Crystal record: SrAgCuGe2 (I-4m2)

SrAgCuGe2 was built from SrAuCuGe2 (I-4m2) by replacing Au by Ag.

Structure relaxed by r2SCAN in our DFT code. Relaxed separately: the hybrid HSE06 (our DFT code).

Computing times, on virtual CPUs of a shared AMD EPYC server
Method | k-points | One run
r2SCAN (our DFT code) | 9×9×9 | 76 s on 1 CPU
revTPSS (VASP) | 9×9×9 | not given
rMS-RPBEl (VASP) | 9×9×9 | not given
HSE06 (our DFT code) | 7×7×7 | 60 s on 4 CPUs
One run is the wall time to compute the 5-atom cell from scratch, at fixed geometry with those k-points, plus any analysis of its bands, orbitals and charges, which differs between methods.

The plasma energy is the unscreened one, from the bands' slopes on the Fermi surface, which was sampled on a fine grid of its own, and not on the k-mesh. It is not the plasmon's energy, which is shifted by transitions between bands. Among metals that have been measured, Drude fits to optical data mostly come within 10% of such values for simple and noble metals. They are up to about 40% lower for transition metals and their compounds, and lower still for strongly correlated ones. The mean over directions is a root mean square. The resistivity is only the part that phonons cause in a perfect, ordered crystal, by the Boltzmann equation with harmonic phonons and no thermal expansion. In tests, half of 74 compounds measured 1.1 to 2 times r2SCAN's value, or 1.2 to 2.1 times PBEsol's, in part from their defects. A quarter measured more, carbides often several times as much, and a few about a third less than was computed. The mean over directions is the inverse of the mean conductivity, and is near a polycrystal's value. HSE06 tends to make a metal's bands too wide and its moments too large, so a GGA is often nearer to measurement.

The crystal is tetragonal, I-4m2 (No. 119), with a = 4.368 Å, c = 10.493 Å. Its sites are Cu 2c (0, 1/2, 1/4); Ge 4e (0, 0, 0.3802); Sr 2a (0, 0, 0); Ag 2d (1/2, 0, 1/4).

Formation energy (eV/atom): r2SCAN gives −0.351, HSE06 gives −0.331
Volume per atom (Å³): r2SCAN gives 20.02, HSE06 gives 20.30
Resistivity from phonons at 300 K (mean over directions), in μΩ cm: r2SCAN gives 12.7
Drude plasma energy (mean over directions), in eV: r2SCAN gives 5.59

It has no band gap in r2SCAN. It has none in HSE06 either.

At 0 K, r2SCAN finds no imaginary vibration in a supercell of 135 atoms.